Relaxed structures: Fe3Ni2

One point defect at a time was put into Fe3Ni2: Fe vacancy (next to 8 Fe and 4 Ni); Ni vacancy; O interstitial. The perfect cell has 30 atoms. Its lattice was held, and the atoms relaxed.

A neutral Fe vacancy (next to 8 Fe and 4 Ni) in Fe3Ni2 (C2/m), 30-atom cell, spin-polarized, relaxed in PBE:
{"group": "C2/m", "cell": {"a": 11.28, "b": 7.514, "c": 8.314, "beta": 102.88}, "sites": [["Fe", "2d", 0, 0.5, 0.5], ["Fe", "4g", 0, 0.32, 0], ["Fe", "4h", 0, 0.1676, 0.5], ["Fe", "4i", 0.0993, 0, 0.2835], ["Fe", "4i", 0.1027, 0.5, 0.7979], ["Fe", "8j", 0.1062, 0.3322, 0.297], ["Fe", "8j", 0.1065, 0.1655, 0.797], ["Ni", "4i", 0.197, 0.5, 0.0965], ["Ni", "4i", 0.198, 0, 0.5928], ["Ni", "8j", 0.1993, 0.1653, 0.0954], ["Ni", "8j", 0.2007, 0.3348, 0.5979]]}

A neutral Ni vacancy in Fe3Ni2 (C2/m), 30-atom cell, spin-polarized, relaxed in PBE:
29
Lattice="1.1944 3.7571 5.512 -1.1944 3.7571 -5.512 -8.3137 0 -0.095" pbc="T T T"
Fe -7.559 3.755 -4.42
Ni -5.675 2.505 -3.373
Ni -5.678 5.008 -3.374
Ni -1.516 3.745 -3.329
Ni -8.005 2.505 -2.269
Ni -8.006 5.011 -2.297
Ni -3.827 3.761 -2.239
Fe -6.116 1.249 -1.232
Fe -6.116 3.761 -1.232
Fe -1.932 5.017 -1.224
Fe -6.103 6.262 -1.229
Fe -1.955 2.505 -1.149
Fe -4.141 0.006 -0.055
Fe -4.141 5.004 -0.055
Fe -8.306 6.262 -0.113
Fe 0.001 1.253 0.028
Fe -4.174 2.505 -0.031
Fe 0.001 3.757 0.028
Fe -6.411 2.505 1.103
Fe -6.364 5.011 1.092
Fe -2.208 6.262 1.111
Fe -2.184 1.264 1.159
Fe -2.184 3.746 1.159
Ni -4.484 3.758 2.138
Ni -0.321 5.021 2.183
Ni -6.812 3.756 3.215
Ni -2.637 2.505 3.277
Ni -2.632 5.005 3.273
Fe -0.738 3.749 4.288

A neutral O interstitial in Fe3Ni2 (C2/m), 30-atom cell, spin-polarized, relaxed in PBE:
31
Lattice="1.1944 3.7571 5.512 -1.1944 3.7571 -5.512 -8.3137 0 -0.095" pbc="T T T"
Fe -7.591 3.76 -4.402
Ni -5.705 2.505 -3.363
Ni -5.682 5.019 -3.365
Ni -1.524 3.757 -3.33
Ni -7.993 2.505 -2.269
Ni -7.97 5.01 -2.298
Ni -3.827 3.744 -2.233
Fe -6.111 1.26 -1.239
Fe -1.925 2.505 -1.192
Fe -6.111 3.749 -1.239
Fe -1.848 4.928 -1.207
Fe -6.139 6.262 -1.216
O -3.054 6.262 -0.546
Fe -8.283 1.259 -0.088
Fe -4.144 2.505 -0.054
Fe -8.283 3.75 -0.088
Fe -8.298 6.262 -0.085
Fe -4.275 0.099 -0.014
Fe -4.275 4.91 -0.014
Fe -2.195 1.262 1.129
Fe -6.343 2.505 1.07
Fe -2.195 3.747 1.129
Fe -6.397 5.007 1.11
Fe -2.19 6.262 1.208
Ni -4.487 3.748 2.147
Ni -0.298 2.505 2.169
Ni -0.329 5.009 2.182
Ni -2.658 2.505 3.177
Ni -6.776 3.756 3.214
Ni -2.633 5.023 3.279
Fe -0.654 3.838 4.305
